Crystal record: Mg3NiRhO6 (R-3c)

The starting structure is that of Ca3CoRhO6 (R-3c), with Co replaced by Ni, and Ca replaced by Mg.

VASP relaxed the atoms and the lattice in PBE+U, with PBE PAW potentials (O, Mg, Ni_pv, Rh_pv), a 520 eV cutoff, Gaussian smearing of 0.05 eV, U = 6.2 eV on Ni d and 4×4×4 k-points along the computed cell's own vectors. r2SCAN was run once at that geometry, with no U, from the same starting spins. The spins are collinear and spin–orbit coupling is left out, so no moment has an orbital part. An atom's moment is the part within a sphere round it, so the atoms' moments needn't add up to the cell's. In a test, such moments on V to Ni lay typically 0.2 to 0.4 μB from measured ordered moments. In a test, a search of spin orders like the one below ended with antiparallel spins for three in four known antiferromagnets, and with parallel ones for seven in eight ferromagnets.

Computing times, on virtual CPUs of a shared server
Method | k-points | Work | Runs | Total CPU time
PBE+U (VASP) | 4×4×4 | 1 cell of 22 atoms, relaxed | 16 | 7.7 h
r2SCAN (VASP) | 4×4×4 | 1 cell of 22 atoms, fixed geometry | 1 | 27 min
A total includes any relaxation, mostly from another method's geometry, and further runs for band edges, spin states, other properties or references, whose cells and meshes can differ.

A machine-learned potential finds that the relaxed structure, once disturbed, distorts and gains about 51 meV per atom or more. In a metal, r2SCAN tends to overstate moments. The PBE+U formation energy is against the pure elements, each relaxed by the same method but with no U on Ni. It includes the fitted corrections of Wang et al. (2021) that the Materials Project uses: −0.687 eV for each O and −2.541 eV for each Ni. In a test on known compounds, such values lay typically 0.05 eV per atom from measured enthalpies, and over 0.18 in one case of ten. It doesn't show whether the crystal is stable against other compounds.

Net spin moment of the 22-atom cell: PBE+U gives 2.00 μB, r2SCAN gives 2.94 μB
Formation energy: PBE+U gives −1.971 eV/atom
Volume: PBE+U gives 11.28 Å³ per atom

In PBE+U the state given has antiparallel spins that don't cancel, and no gap or one of under 0.1 eV. Its spins started with sizes of 3 μB on Ni and 1 μB on Rh. The crystal was first relaxed from a start with parallel spins, and two other patterns of signs were then tried at that geometry. The lower lay 13 meV per atom of Ni or Rh below the first state, so it was relaxed in its turn and is the one given. The first had parallel spins, with a net moment of 6.00 μB for this cell. An order that wasn't tried may lie lower. The relaxation kept the symmetry of the atoms and their starting spins. Any distortions of under 0.02 Å were then averaged out. r2SCAN reached another spin state than PBE+U did.

The crystal is trigonal (R-3c). Its 22-atom cell in POSCAR format:
Mg3NiRhO6
1.0
4.5285 2.6145 3.4917
-4.5285 2.6145 3.4917
0 -5.2291 3.4917
O Mg Ni Rh
12 6 2 2
Direct
0.5182 0.4585 0.1879
0.1879 0.5182 0.4585
0.4585 0.1879 0.5182
0.0182 0.6879 0.9585
0.9585 0.0182 0.6879
0.6879 0.9585 0.0182
0.4818 0.5415 0.8121
0.8121 0.4818 0.5415
0.5415 0.8121 0.4818
0.9818 0.3121 0.0415
0.0415 0.9818 0.3121
0.3121 0.0415 0.9818
0.5635 0.25 0.9365
0.9365 0.5635 0.25
0.25 0.9365 0.5635
0.0635 0.4365 0.75
0.75 0.0635 0.4365
0.4365 0.75 0.0635
0.25 0.25 0.25
0.75 0.75 0.75
0.5 0.5 0.5
0 0 0

Spin moments in μB, in the same order of atoms:
PBE+U: −0.01 −0.01 −0.01 −0.01 −0.01 −0.01 −0.01 −0.01 −0.01 −0.01 −0.01 −0.01 0.00 0.00 0.00 0.00 0.00 0.00 1.74 1.74 −0.64 −0.64
r2SCAN: 0.03 0.03 0.03 0.03 0.03 0.03 0.03 0.03 0.03 0.03 0.03 0.03 0.00 0.00 0.00 0.00 0.00 0.00 1.62 1.62 −0.33 −0.33